Relaxed structures: PdCd

The outermost plane of Cd on both faces of a (110) film of PdCd was replaced by Zn, Ag or Hg. The film has 10 atoms in its cell. They relaxed, at the in-plane lattice that an earlier step gave it.

A (110) film of PdCd, about 11 Å thick, relaxed in PBEsol (VASP):
10
Lattice="3.6731 0 0 0 4.2463 0 0 0 21.4926" pbc="T T F"
Cd 1.837 0 6.377
Pd 0 2.123 6.652
Pd 0 0 8.595
Cd 1.837 2.123 8.652
Cd 1.837 0 10.746
Pd 0 2.123 10.746
Cd 1.837 2.123 12.841
Pd 0 0 12.898
Pd 0 2.123 14.841
Cd 1.837 0 15.115

A (110) film of PdCd, about 11 Å thick, with Zn for the outermost Cd, relaxed in PBEsol (VASP):
10
Lattice="3.6731 0 0 0 4.2463 0 0 0 21.724" pbc="T T F"
Zn 1.837 0 6.792
Pd 0 2.123 6.795
Pd 0 0 8.681
Cd 1.837 2.123 8.778
Cd 1.837 0 10.862
Pd 0 2.123 10.862
Cd 1.837 2.123 12.946
Pd 0 0 13.043
Zn 1.837 0 14.932
Pd 0 2.123 14.929

A (110) film of PdCd, about 11 Å thick, with Ag for the outermost Cd, relaxed in PBEsol (VASP):
10
Lattice="3.6731 0 0 0 4.2463 0 0 0 21.724" pbc="T T F"
Ag 1.837 0 6.626
Pd 0 2.123 6.767
Pd 0 0 8.729
Cd 1.837 2.123 8.726
Cd 1.837 0 10.862
Pd 0 2.123 10.862
Pd 0 0 12.995
Cd 1.837 2.123 12.998
Pd 0 2.123 14.957
Ag 1.837 0 15.098

A (110) film of PdCd, about 11 Å thick, with Hg for the outermost Cd, relaxed in PBEsol (VASP):
10
Lattice="3.6731 0 0 0 4.2463 0 0 0 21.724" pbc="T T F"
Hg 1.837 0 6.454
Pd 0 2.123 6.762
Pd 0 0 8.727
Cd 1.837 2.123 8.767
Cd 1.837 0 10.862
Pd 0 2.123 10.862
Pd 0 0 12.997
Cd 1.837 2.123 12.956
Pd 0 2.123 14.962
Hg 1.837 0 15.27
